Computed properties of La2Ir4GaGe3 (P-4m2)

This crystal was modelled from La2Ir4GaSi3 (P-4m2) by replacing Si by Ge.

The geometry is from r2SCAN (our DFT code, 500 eV cutoff) under symmetry constraints. Values from the hybrid HSE06 (our DFT code), PBEsol (our DFT code) and the machine-learned potential SevenNet-0 follow a separate relaxation.

Computing times, on virtual CPUs of a shared AMD EPYC server
Method | k-points | One run
r2SCAN (our DFT code) | 7×7×3 | 59 s on 1 CPU
r2SCAN (GPAW) | 7×7×3 | not given
PBEsol (our DFT code) | 7×7×3 | 34 s on 1 CPU
TASK (VASP) | 7×7×3 | not given
r2SCAN+SOC (our DFT code) | 7×7×3 | 71 s on 2 CPUs
HSE06 (our DFT code) | 7×7×3 | 62 s on 6 CPUs
SevenNet-0 | n/a | under 1 s on 1 CPU
One run is the wall time to compute the 10-atom cell from scratch, at fixed geometry with those k-points, plus any analysis of its bands, orbitals and charges, which differs between methods.

HSE06 tends to make a metal's bands too wide and its moments too large, so a GGA is often nearer to measurement. The density of states is a broadened average over interpolated bands, and can be 20% or more from the value at the Fermi level itself.

{"space_group": "P-4m2 (No. 115)", "abc_angstrom": [4.263, 4.263, 10.295], "angles": [90, 90, 90], "sites": [["Ge", "1d", 0, 0, 0.5], ["Ge", "2g", 0.5, 0, 0.1283], ["Ga", "1c", 0.5, 0.5, 0.5], ["La", "2g", 0, 0.5, 0.2544], ["Ir", "1a", 0, 0, 0], ["Ir", "1b", 0.5, 0.5, 0], ["Ir", "2g", 0.5, 0, 0.3683]]}

Formation energy (eV/atom): r2SCAN gives −0.865, HSE06 gives −0.928, PBEsol gives −0.789, SevenNet-0 gives −0.808
Volume per atom (Å³): r2SCAN gives 18.70, HSE06 gives 18.56, PBEsol gives 18.35, SevenNet-0 gives 19.11
Bulk modulus (GPa): PBEsol gives 163, SevenNet-0 gives 131
Density of states at E_F (states/eV per atom): r2SCAN gives 0.59, HSE06 gives 0.51, PBEsol gives 0.61
Highest phonon at Γ (cm⁻¹): PBEsol gives 272, SevenNet-0 gives 235

It has no band gap in r2SCAN. It has none in HSE06 either.

At 0 K, PBEsol finds no imaginary vibration at the zone centre.